Relaxed structures: Ge2SbAsTe5

In Ge2SbAsTe5, one Ge atom in 8 (site 2 of 2) was replaced by Si or In. All runs used one cell of 36 atoms, in which the atoms and the lattice relaxed.

Si substituting for Ge (site 2 of 2) in Ge2SbAsTe5 (P3m1), 1 in 8, relaxed in rev-vdW-DF2 (VASP):
{"group": "P3m1", "cell": {"a": 8.4, "c": 16.898}, "sites": [["As", "1c", "2/3", "1/3", 0.82], ["As", "3d", 0.1656, 0.3312, 0.8153], ["Ge", "1b", "1/3", "2/3", 0.4086], ["Ge", "3d", 0.0018, 0.5009, 0.6066], ["Ge", "3d", 0.3343, 0.1671, 0.3999], ["Sb", "1c", "2/3", "1/3", 0.1823], ["Sb", "3d", 0.1665, 0.333, 0.1777], ["Si", "1a", 0, 0, 0.6147], ["Te", "1a", 0, 0, 0.3002], ["Te", "1a", 0, 0, 0.9075], ["Te", "1b", "1/3", "2/3", 0.0736], ["Te", "1b", "1/3", "2/3", 0.7078], ["Te", "1c", "2/3", "1/3", 0.5039], ["Te", "3d", 0.0004, 0.5002, 0.907], ["Te", "3d", 0.0026, 0.5013, 0.3011], ["Te", "3d", 0.1642, 0.3284, 0.5054], ["Te", "3d", 0.3268, 0.1634, 0.7063], ["Te", "3d", 0.3359, 0.168, 0.0745]]}

In substituting for Ge (site 2 of 2) in Ge2SbAsTe5 (P3m1), 1 in 8, relaxed in rev-vdW-DF2 (VASP):
{"group": "P3m1", "cell": {"a": 8.439, "c": 16.858}, "sites": [["As", "1c", "2/3", "1/3", 0.8146], ["As", "3d", 0.1692, 0.3384, 0.8242], ["Ge", "1b", "1/3", "2/3", 0.3989], ["Ge", "3d", 0.3337, 0.1668, 0.4004], ["Ge", "3d", 0.501, 0.0019, 0.6111], ["In", "1a", 0, 0, 0.6069], ["Sb", "1c", "2/3", "1/3", 0.1774], ["Sb", "3d", 0.1666, 0.3331, 0.1766], ["Te", "1a", 0, 0, 0.2977], ["Te", "1a", 0, 0, 0.9114], ["Te", "1b", "1/3", "2/3", 0.0722], ["Te", "1b", "1/3", "2/3", 0.7098], ["Te", "1c", "2/3", "1/3", 0.5023], ["Te", "3d", 0.002, 0.501, 0.9116], ["Te", "3d", 0.1701, 0.3402, 0.5], ["Te", "3d", 0.3335, 0.1668, 0.0712], ["Te", "3d", 0.3429, 0.1715, 0.7114], ["Te", "3d", 0.5009, 0.0018, 0.2964]]}
